Relaxed structures: Fe3CoB2

One point defect at a time was put into Fe3CoB2: Fe vacancy (next to 4 B, 4 Co and 7 Fe); Co-on-Fe antisite (next to 4 B, 4 Co and 7 Fe). The perfect cell has 36 atoms. Its lattice was held, and the atoms relaxed.

A neutral Fe vacancy (next to 4 B, 4 Co and 7 Fe) in Fe3CoB2 (Fmm2), 36-atom cell, spin-polarized, relaxed in PBE:
35
Lattice="0 -7.0852 0 0 0 7.1467 -6.3172 0 -3.5733" pbc="T T T"
Fe -6.307 -3.55 -2.392
B -5.218 -5.34 -1.78
B -3.205 -5.34 -1.78
B -5.261 -1.756 -1.779
B -3.162 -1.756 -1.779
Co -6.311 -7.065 -1.201
Co -4.211 -3.57 -1.187
Fe -0.015 -5.897 0.001
Fe -6.22 -4.774 0.017
Fe -2.203 -4.774 0.017
Fe -6.289 -2.373 0.003
Fe -2.134 -2.373 0.003
Fe -0.011 -1.179 0.002
Fe -4.211 -1.026 -0.001
Fe -2.101 -7.071 1.186
Fe -4.211 -3.565 1.167
B -5.206 -5.34 1.785
B -3.217 -5.34 1.785
B -1.034 -5.303 1.798
B -5.255 -1.762 1.791
B -3.168 -1.762 1.791
B -1.05 -1.779 1.792
Co -4.211 -7.08 2.379
Co -2.103 -3.547 2.368
Fe -2.091 -5.897 3.574
Fe -4.211 -4.716 3.576
Fe -4.211 -2.368 3.579
Fe -2.095 -1.179 3.575
Fe -4.211 -7.084 4.738
Fe -0.005 -7.071 4.759
Fe -2.116 -3.55 4.754
B -1.071 -5.303 5.372
B -1.056 -1.779 5.366
Co -2.112 -7.065 5.946
Co -0.003 -3.547 5.941

A neutral Co-on-Fe antisite (next to 4 B, 4 Co and 7 Fe) in Fe3CoB2 (Fmm2), 36-atom cell, spin-polarized, relaxed in PBE:
36
Lattice="0 -7.0852 0 0 0 7.1467 -6.3172 0 -3.5733" pbc="T T T"
Fe -6.315 -5.907 -3.57
B -5.262 -5.316 -1.776
B -3.161 -5.316 -1.776
B -5.274 -1.774 -1.782
B -3.149 -1.774 -1.782
Co -6.313 -7.079 -1.197
Co -4.211 -3.544 -1.201
Co -4.211 -5.899 -0.006
Fe -2.1 -4.718 0.007
Fe -2.104 -2.367 0.005
Fe -4.211 -1.174 0.005
Fe -0.001 -1.174 0.006
Fe -4.211 -3.539 1.172
Fe -0.001 -3.545 1.176
Fe -2.103 0 1.178
B -5.258 -5.315 1.789
B -3.165 -5.315 1.789
B -1.051 -5.313 1.795
B -5.272 -1.774 1.798
B -3.151 -1.774 1.798
B -1.051 -1.772 1.795
Co -6.316 -3.544 2.373
Co -2.107 -3.544 2.373
Co -4.211 -0.002 2.368
Fe -2.108 -5.907 3.577
Fe -4.211 -4.724 3.579
Fe -0.006 -4.718 3.581
Fe -4.211 -2.368 3.578
Fe -0.002 -2.367 3.579
Fe -2.105 -1.174 3.58
Fe -2.104 -3.545 4.75
Fe -4.211 -0.009 4.747
Fe -0.003 0 4.752
B -1.055 -5.313 5.368
B -1.055 -1.772 5.368
Co -2.11 -7.079 5.949
